Computed properties of LaNiCuGa (R3m)

The starting structure is a calculated one from the Alexandria database (agm005212069).

The geometry is from r2SCAN (our DFT code, 500 eV cutoff) under symmetry constraints. Single-point runs followed with the hybrid HSE06 (our DFT code). Values from PBEsol (our DFT code) and the machine-learned potential PET-OMat-S follow a separate relaxation.

Computing times, on virtual CPUs of a shared AMD EPYC server
Method | k-points | One run
r2SCAN (our DFT code) | 11×11×11 | 70 s on 1 CPU
r2SCAN (VASP) | 11×11×11 | not given
PBEsol (our DFT code) | 11×11×11 | 44 s on 1 CPU
MS-B86bl (VASP) | 11×11×11 | not given
r2SCAN+rVV10 (our DFT code) | 11×11×11 | 43 s on 1 CPU
HSE06 (our DFT code) | 10×10×10 | 57 s on 8 CPUs
HSE12s (our DFT code) | 10×10×10 | 62 s on 8 CPUs
PET-OMat-S | n/a | under 1 s on 1 CPU
One run is the wall time to compute the 4-atom cell from scratch, at fixed geometry with those k-points, plus any analysis of its bands, orbitals and charges, which differs between methods.

The properties listed below are for a state with no moment on Ni. HSE06 tends to make a metal's bands too wide and its moments too large, so a GGA is often nearer to measurement. The density of states is a broadened average over interpolated bands, and can be 20% or more from the value at the Fermi level itself.

data_LaNiCuGa
_symmetry_space_group_name_H-M 'R3m'
_symmetry_Int_Tables_number 160
_cell_length_a 4.219
_cell_length_b 4.219
_cell_length_c 14.73
_cell_angle_alpha 90
_cell_angle_beta 90
_cell_angle_gamma 120
loop_
_atom_site_label
_atom_site_fract_x
_atom_site_fract_y
_atom_site_fract_z
Ni1 0 0 0.8097
Cu1 0 0 0.1964
Ga1 0 0 0.4873
La1 0 0 0.9999

At 0 K, PBEsol finds no imaginary vibration at the zone centre.

Property | Method and value
Formation energy (eV/atom) | r2SCAN gives −0.428, PBEsol gives −0.415, PET-OMat-S gives −0.427
Volume per atom (Å³) | r2SCAN gives 18.92, PBEsol gives 18.34, PET-OMat-S gives 19.11
Bulk modulus (GPa) | PBEsol gives 88, PET-OMat-S gives 76
Density of states at E_F (states/eV per atom) | r2SCAN gives 0.68, HSE06 gives 0.54, PBEsol gives 0.71
Shear modulus (GPa) | PBEsol gives 34, PET-OMat-S gives 26
Debye temperature from elasticity (K) | PBEsol gives 269, PET-OMat-S gives 237
Highest phonon at Γ (cm⁻¹) | PBEsol gives 237, PET-OMat-S gives 219

It has no band gap in r2SCAN. It has none in HSE06 or HSE12s either.